Relaxed structures: ScBi2FeO6

Biaxial strain was applied to ScBi2FeO6 in the (0001) plane. Positive strain is tensile. The atoms and the rest of the lattice relaxed, so that the only stress is the imposed one.

ScBi2FeO6 (R3), +0.75% biaxial strain in the (0001) plane, spin-polarized, not the ground state, relaxed in PBEsol:
{"group": "R3", "cell": {"a": 5.683, "c": 13.983}, "sites": [["Bi", "3a", 0, 0, 0.002], ["Bi", "3a", 0, 0, 0.4989], ["Fe", "3a", 0, 0, 0.2235], ["O", "9b", 0.0969, 0.7369, 0.7856], ["O", "9b", 0.0975, 0.348, 0.2837], ["Sc", "3a", 0, 0, 0.7213]]}

ScBi2FeO6 (R3), +1.5% biaxial strain in the (0001) plane, spin-polarized, not the ground state, relaxed in PBEsol:
{"group": "R3", "cell": {"a": 5.725, "c": 13.905}, "sites": [["Bi", "3a", 0, 0, 0.0025], ["Bi", "3a", 0, 0, 0.4989], ["Fe", "3a", 0, 0, 0.2242], ["O", "9b", 0.0975, 0.7371, 0.7853], ["O", "9b", 0.0988, 0.3485, 0.2835], ["Sc", "3a", 0, 0, 0.7217]]}

ScBi2FeO6 (R3), +2.25% biaxial strain in the (0001) plane, spin-polarized, not the ground state, relaxed in PBEsol:
{"group": "R3", "cell": {"a": 5.768, "c": 13.835}, "sites": [["Bi", "3a", 0, 0, 0.0031], ["Bi", "3a", 0, 0, 0.4991], ["Fe", "3a", 0, 0, 0.2249], ["O", "9b", 0.0984, 0.7375, 0.785], ["O", "9b", 0.1003, 0.349, 0.2832], ["Sc", "3a", 0, 0, 0.7222]]}

ScBi2FeO6 (R3), +2.25% biaxial strain in the (0001) plane, other dimensions held, spin-polarized, not the ground state, relaxed in PBEsol:
{"group": "R3", "cell": {"a": 5.768, "c": 14.069}, "sites": [["Bi", "3a", 0, 0, 0.0056], ["Bi", "3a", 0, 0, 0.5016], ["Fe", "3a", 0, 0, 0.2246], ["O", "9b", 0.1002, 0.7403, 0.7844], ["O", "9b", 0.1031, 0.3488, 0.2824], ["Sc", "3a", 0, 0, 0.7216]]}
